Relaxed structures: CuTa2O6

The Cu and Ta atoms of CuTa2O6 were arranged in different patterns on the sites that they share. All patterns used one cell of 18 atoms with 6 of these sites, and the atoms and the lattice relaxed.

CuTa2O6 (P42/mnm), spin-polarized, unstable to distortion according to a learned potential, relaxed in r2SCAN (VASP):
{"group": "P4_2/mnm", "cell": {"a": 4.774, "c": 9.037}, "sites": [["Cu", "2a", 0, 0, 0], ["O", "4f", 0.1863, 0.8137, 0.5], ["O", "8j", 0.2017, 0.7983, 0.172], ["Ta", "4e", 0, 0, 0.332]]}

CuTa2O6 (P42/mnm), spin-polarized, unstable to distortion according to a learned potential, relaxed in PBEsol (VASP):
{"group": "P4_2/mnm", "cell": {"a": 4.744, "c": 9.078}, "sites": [["Cu", "2a", 0, 0, 0], ["O", "4f", 0.1903, 0.8097, 0.5], ["O", "8j", 0.2033, 0.7967, 0.1742], ["Ta", "4e", 0, 0, 0.3317]]}

CuTa2O6 (P-421m), spin-polarized, unstable to distortion according to a learned potential, relaxed in PBEsol (VASP):
{"group": "P-42_1m", "cell": {"a": 4.702, "c": 9.25}, "sites": [["Cu", "2c", 0, 0.5, 0.4147], ["O", "4e", 0.197, 0.697, 0.9191], ["O", "4e", 0.2076, 0.7076, 0.2309], ["O", "4e", 0.2102, 0.7102, 0.594], ["Ta", "2c", 0, 0.5, 0.087], ["Ta", "2c", 0, 0.5, 0.7269]]}

CuTa2O6 (Cmmm), spin-polarized, relaxed in PBEsol (VASP):
{"group": "Cmmm", "cell": {"a": 6.602, "b": 6.72, "c": 9.22}, "sites": [["Cu", "4l", 0, 0.5, 0.1569], ["O", "4g", 0.2065, 0.5, 0], ["O", "4j", 0, 0.1983, 0.5], ["O", "8n", 0, 0.1911, 0.1704], ["O", "8o", 0.2018, 0.5, 0.3436], ["Ta", "2a", 0, 0, 0], ["Ta", "2c", 0, 0.5, 0.5], ["Ta", "4k", 0, 0, 0.3245]]}
